Computed properties of NbV3Te8 (R-3m)

The starting structure is a calculated one from the Alexandria database (agm006023940).

Structure relaxed by r2SCAN+D3(BJ) in our DFT code. Also run on that structure: the hybrid HSE06+D3(BJ) (our DFT code) and BEEF-vdW (VASP). Relaxed separately: rVV10 (our DFT code).

Computing times, on virtual CPUs of a shared AMD EPYC server
Method | k-points | One run
r2SCAN+D3(BJ) (our DFT code) | 5×5×5 | 65 s on 2 CPUs
r2SCAN+D3(BJ) (GPAW) | 5×5×5 | not given
rVV10 (our DFT code) | 5×5×5 | 45 s on 2 CPUs
BEEF-vdW (VASP) | 5×5×5 | not given
r2SCAN+rVV10 (our DFT code) | 5×5×5 | 45 s on 2 CPUs
HSE06+D3(BJ) (our DFT code) | 5×5×5 | 79 s on 16 CPUs
PBEsol+DMFT (w2dynamics) | 6×6×6 | not given
One run is the wall time to compute the 12-atom cell from scratch, at fixed geometry with those k-points, plus any analysis of its bands, orbitals and charges, which differs between methods. DMFT's k-points and times are for primitive cells, which can have fewer atoms, and one run covers its bands and all the iterations of its loop.

r2SCAN+D3(BJ) tends to overstate a metal's moments. HSE06+D3(BJ) tends to make a metal's bands too wide and its moments too large, so a GGA is often nearer to measurement. BEEF-vdW is a GGA with nonlocal correlation for dispersion forces, fitted with surface chemistry in mind. The density of states is a broadened average over interpolated bands, and can be 20% or more from the value at the Fermi level itself. Bulk NbV3Te8 was computed with parallel spins. At its relaxed geometry under rVV10, one antiparallel start ends within 15 meV per magnetic atom, so the true order is left open. That test may not hold for r2SCAN+D3(BJ), which finds much larger moments.

{"space_group": "R-3m (No. 166, hexagonal axes)", "abc_angstrom": [7.328, 7.328, 20.703], "angles": [90, 90, 120], "sites": [["V", "9e", 0, 0.5, 0], ["Nb", "3a", 0, 0, 0], ["Te", "6c", 0, 0, 0.251], ["Te", "18h", 0.17, 0.3399, 0.0844]]}

Property | r2SCAN+D3(BJ) | HSE06+D3(BJ) | rVV10 | BEEF-vdW
Formation energy (eV/atom) | −0.439 | n/a | −0.261 | n/a
Spin moment per atom (μB) | 0.36 | 0.38 | 0.28 | 0.28
Volume per atom (Å³) | 26.74 | n/a | 27.39 | n/a
Bulk modulus (GPa) | n/a | n/a | 31 | n/a
Density of states within 0.4 eV of E_F (states/eV per atom) | 0.59 | 0.30 | 0.77 | 0.73
Shear modulus (GPa) | n/a | n/a | 16 | n/a

It has no band gap in r2SCAN+D3(BJ). It has none in HSE06+D3(BJ) either. Dynamical mean-field theory (PBEsol+DMFT in w2dynamics; U = 3 eV and J = 0.48 eV on Nb d; U = 4.9 eV and J = 0.64 eV on V d; a static U of 2 eV on Te p) describes the paramagnet at 600 K. Such results depend on U and J, and some true Mott insulators stay metals. The paramagnet is a metal whose quasiparticles are damped, so its mass enhancement is rough. It has a mass enhancement of 2.0 and unscreened d moments of up to 1.2 μB.

At 0 K, rVV10 finds it unstable, with imaginary vibration at the zone centre (down to 73i cm⁻¹).